Relaxed structures: CaTcF6

Films of CaTcF6 were cut with (001) or (110) faces. Each has the bulk's composition, and bare surfaces. The in-plane lattice was held at the bulk's, and all atoms relaxed.

CaTcF6 (Fm-3m), relaxed in LDA (SIESTA):
{"group": "Fm-3m", "cell": {"a": 8.215}, "sites": [["Ca", "4a", 0, 0, 0], ["F", "24e", 0, 0, 0.2668], ["Tc", "4b", 0, 0, 0.5]]}

The (001) surface of CaTcF6 (Fm-3m), 8.3 Å film, relaxed in r2SCAN (our DFT code):
16
Lattice="5.9001 0 0 0 5.9001 0 0 0 21.016" pbc="T T F"
F 0 0 6.436
Tc 0 0 8.267
F 1.391 1.391 8.327
F 4.509 1.391 8.327
F 1.391 4.509 8.327
F 4.509 4.509 8.327
Ca 2.95 2.95 8.6
F 0 0 10.214
F 2.95 2.95 10.802
Ca 0 0 12.416
F 1.559 1.559 12.689
F 4.341 1.559 12.689
Tc 2.95 2.95 12.749
F 1.559 4.341 12.689
F 4.341 4.341 12.689
F 2.95 2.95 14.58

The (001) surface of CaTcF6 (Fm-3m), 8.3 Å film, relaxed in PBEsol (our DFT code):
16
Lattice="5.8837 0 0 0 5.8837 0 0 0 21.016" pbc="T T F"
F 0 0 6.435
Tc 0 0 8.277
F 1.383 1.383 8.327
F 4.501 1.383 8.327
F 1.383 4.501 8.327
F 4.501 4.501 8.327
Ca 2.942 2.942 8.607
F 0 0 10.236
F 2.942 2.942 10.78
Ca 0 0 12.409
F 1.559 1.559 12.689
F 4.325 1.559 12.689
Tc 2.942 2.942 12.739
F 1.559 4.325 12.689
F 4.325 4.325 12.689
F 2.942 2.942 14.581

The (001) surface of CaTcF6 (Fm-3m), 8.3 Å film, relaxed in LDA (SIESTA):
16
Lattice="5.8086 0 0 0 5.8086 0 0 0 21.016" pbc="T T F"
F 0 0 6.464
Tc 0 0 8.302
F 1.372 1.372 8.354
F 4.437 1.372 8.354
F 1.372 4.437 8.354
F 4.437 4.437 8.354
Ca 2.904 2.904 8.63
F 0 0 10.25
F 2.904 2.904 10.766
Ca 0 0 12.386
F 1.532 1.532 12.662
F 4.276 1.532 12.662
Tc 2.904 2.904 12.714
F 1.532 4.276 12.662
F 4.276 4.276 12.662
F 2.904 2.904 14.552

The (110) surface of CaTcF6 (Fm-3m), 8.8 Å film, relaxed in r2SCAN (our DFT code):
24
Lattice="8.344 0 0 0 5.9001 0 0 0 21.61" pbc="T T F"
F 0 1.559 6.567
F 0 4.342 6.567
F 2.013 2.95 7.715
F 6.331 2.95 7.715
Tc 0 2.95 7.767
Ca 4.172 2.95 7.999
F 0 1.637 9.216
F 0 4.263 9.216
F 4.172 1.344 9.369
F 4.172 4.556 9.369
Ca 0 0 10.805
F 2.246 0 10.805
Tc 4.172 0 10.805
F 6.098 0 10.805
F 4.172 1.344 12.241
F 4.172 4.556 12.241
F 0 1.637 12.394
F 0 4.263 12.394
Ca 4.172 2.95 13.611
Tc 0 2.95 13.843
F 2.013 2.95 13.895
F 6.331 2.95 13.895
F 0 1.559 15.043
F 0 4.342 15.043

The (110) surface of CaTcF6 (Fm-3m), 8.8 Å film, relaxed in PBEsol (our DFT code):
24
Lattice="8.3208 0 0 0 5.8837 0 0 0 21.61" pbc="T T F"
F 0 1.586 6.53
F 0 4.298 6.53
F 1.993 2.942 7.747
F 6.328 2.942 7.747
Tc 0 2.942 7.782
Ca 4.16 2.942 8.025
F 0 1.61 9.207
F 0 4.274 9.207
F 4.16 1.342 9.376
F 4.16 4.542 9.376
Ca 0 0 10.805
F 2.23 0 10.805
Tc 4.16 0 10.805
F 6.091 0 10.805
F 4.16 1.342 12.234
F 4.16 4.542 12.234
F 0 1.61 12.403
F 0 4.274 12.403
Ca 4.16 2.942 13.585
Tc 0 2.942 13.828
F 1.993 2.942 13.863
F 6.328 2.942 13.863
F 0 1.586 15.08
F 0 4.298 15.08

The (110) surface of CaTcF6 (Fm-3m), 8.8 Å film, relaxed in LDA (SIESTA):
24
Lattice="8.2146 0 0 0 5.8086 0 0 0 21.61" pbc="T T F"
F 0 1.55 6.581
F 0 4.258 6.581
Tc 0 2.904 7.832
F 1.969 2.904 7.804
F 6.245 2.904 7.804
Ca 4.107 2.904 8.041
F 0 1.578 9.244
F 0 4.23 9.244
F 4.107 1.329 9.384
F 4.107 4.48 9.384
Ca 0 0 10.805
F 2.188 0 10.805
Tc 4.107 0 10.805
F 6.027 0 10.805
F 4.107 1.329 12.226
F 4.107 4.48 12.226
F 0 1.578 12.366
F 0 4.23 12.366
Ca 4.107 2.904 13.569
Tc 0 2.904 13.778
F 1.969 2.904 13.806
F 6.245 2.904 13.806
F 0 1.55 15.029
F 0 4.258 15.029
